Relaxed structures: PdO2F2

One point defect at a time was put into PdO2F2: O vacancy (site 1 of 2); F vacancy (site 2 of 2). The perfect cell has 30 atoms. Its lattice was held, and the atoms relaxed.

PdO2F2 (P-1), relaxed in r2SCAN+rVV10:
{"group": "P-1", "cell": {"a": 4.662, "b": 5.379, "c": 5.634, "alpha": 69.39, "beta": 87.46, "gamma": 68.46}, "sites": [["F", "2i", 0.2237, 0.0444, 0.8658], ["F", "2i", 0.2574, 0.4345, 0.1363], ["O", "2i", 0.1835, 0.6844, 0.5704], ["O", "2i", 0.3114, 0.8507, 0.4297], ["Pd", "2i", 0.0191, 0.1865, 0.1575]]}

PdO2F2 (P-1), relaxed in rVV10:
{"group": "P-1", "cell": {"a": 4.724, "b": 5.51, "c": 5.762, "alpha": 69.37, "beta": 87.18, "gamma": 68.22}, "sites": [["F", "2i", 0.2239, 0.0455, 0.8644], ["F", "2i", 0.2581, 0.4341, 0.1352], ["O", "2i", 0.1878, 0.6842, 0.5701], ["O", "2i", 0.3146, 0.8481, 0.4284], ["Pd", "2i", 0.0187, 0.1866, 0.1567]]}

A neutral O vacancy (site 1 of 2) in PdO2F2 (P-1), 30-atom cell, relaxed in r2SCAN+rVV10:
29
Lattice="-3.0313 2.9064 -5.2303 4.4052 -1.9665 -5.2804 -6.5472 -5.12 0.0644" pbc="T T T"
F 0.363 0.81 -9.838
O -0.579 -1.597 -8.273
O -3.882 -4.043 -8.207
O -1.466 -2.132 -7.53
O -4.725 -4.627 -7.449
O -6.189 -2.413 -7.422
F -4.875 0.415 -6.179
Pd -0.751 -3.278 -6.055
F -2.319 -4.534 -5.964
Pd -5.344 -3.474 -5.971
F -3.808 -2.205 -5.951
F -0.319 0.36 -5.915
F 0.84 -2.125 -5.758
F -2.777 0.347 -4.701
F -0.142 -4.592 -4.518
F -5.948 -2.084 -4.496
F -1.431 -1.998 -4.496
Pd -4.383 -0.822 -4.467
Pd -1.676 -5.857 -4.418
F -4.815 -4.768 -4.296
Pd 0.126 -0.81 -4.246
O -2.337 -4.723 -2.954
O -3.616 -1.889 -2.967
O -0.556 0.549 -3.038
O 0.489 -1.865 -2.651
O -4.472 -2.464 -2.223
O -1.353 0.008 -2.204
Pd -0.355 -1.192 -1.031
F -5.41 -5.053 -0.762

A neutral O vacancy (site 1 of 2) in PdO2F2 (P-1), 30-atom cell, relaxed in rVV10:
29
Lattice="-3.0663 2.9634 -5.3553 4.4483 -1.9902 -5.3938 -6.6545 -5.2637 0.0603" pbc="T T T"
F 0.36 0.836 -10.061
O -0.618 -1.626 -8.461
O -3.953 -4.166 -8.397
O -1.505 -2.164 -7.695
O -4.804 -4.75 -7.622
O -6.301 -2.476 -7.595
F -4.949 0.417 -6.331
Pd -0.772 -3.353 -6.187
F -2.37 -4.637 -6.096
Pd -5.439 -3.573 -6.103
F -3.877 -2.266 -6.1
F -0.331 0.364 -6.043
F 0.849 -2.171 -5.886
F -2.816 0.341 -4.826
F -0.158 -4.702 -4.622
F -6.045 -2.151 -4.597
F -1.462 -2.052 -4.596
Pd -4.453 -0.854 -4.586
Pd -1.725 -5.996 -4.521
F -4.906 -4.897 -4.389
Pd 0.119 -0.83 -4.342
O -0.596 0.562 -3.108
O -2.409 -4.839 -3.018
O -3.663 -1.958 -3.05
O 0.488 -1.899 -2.711
O -4.52 -2.538 -2.284
O -1.39 0.019 -2.251
Pd -0.365 -1.219 -1.054
F -5.497 -5.196 -0.788

A neutral F vacancy (site 2 of 2) in PdO2F2 (P-1), 30-atom cell, spin-polarized, relaxed in r2SCAN+rVV10:
29
Lattice="-3.0313 2.9064 -5.2303 4.4052 -1.9665 -5.2804 -6.5472 -5.12 0.0644" pbc="T T T"
O -0.674 -1.614 -8.277
O -3.858 -4.007 -8.202
O -1.56 -2.133 -7.544
O -2.837 0.46 -7.46
O -4.722 -4.576 -7.448
O -6.155 -2.206 -7.445
Pd -5.401 -3.379 -6.048
Pd -0.777 -3.357 -6.03
F 0.795 -2.131 -5.953
F -0.419 0.495 -5.984
Pd -3.511 1.642 -6.045
F -2.327 -4.57 -5.884
F -3.797 -2.161 -5.896
F -5.082 0.398 -5.946
F -8.5 -2.236 -5.845
F 3.214 -2.061 -4.616
F -4.772 -4.664 -4.51
F -1.323 -2.101 -4.466
F -6.038 -2.033 -4.527
F -2.842 0.329 -4.516
Pd -1.638 -5.784 -4.373
Pd -4.425 -0.868 -4.394
Pd 0.224 -0.802 -4.424
O -2.235 -4.57 -2.963
O 1.058 -1.881 -2.995
O -0.399 0.395 -2.996
O -3.67 -1.983 -2.929
O -4.57 -2.543 -2.205
O -1.273 -0.158 -2.246

A neutral F vacancy (site 2 of 2) in PdO2F2 (P-1), 30-atom cell, spin-polarized, relaxed in rVV10:
29
Lattice="-3.0663 2.9634 -5.3553 4.4483 -1.9902 -5.3938 -6.6545 -5.2637 0.0603" pbc="T T T"
O -0.729 -1.648 -8.472
O -3.932 -4.136 -8.401
O -1.619 -2.176 -7.718
O -4.798 -4.703 -7.616
O -6.265 -2.271 -7.615
O -2.866 0.465 -7.635
Pd -5.494 -3.474 -6.186
Pd -0.797 -3.425 -6.167
Pd -3.559 1.672 -6.184
F 0.796 -2.159 -6.099
F -5.165 0.401 -6.084
F -0.435 0.512 -6.112
F -2.365 -4.68 -6
F -8.623 -2.315 -5.99
F -3.863 -2.224 -6.042
F 3.241 -2.083 -4.705
F -4.857 -4.784 -4.62
F -1.347 -2.161 -4.56
F -6.141 -2.103 -4.636
F -2.884 0.326 -4.632
Pd -1.69 -5.935 -4.469
Pd -4.499 -0.902 -4.506
Pd 0.218 -0.816 -4.529
O 1.069 -1.931 -3.063
O -0.424 0.407 -3.063
O -2.305 -4.694 -3.034
O -3.718 -2.055 -3.01
O -4.62 -2.614 -2.261
O -1.303 -0.146 -2.293
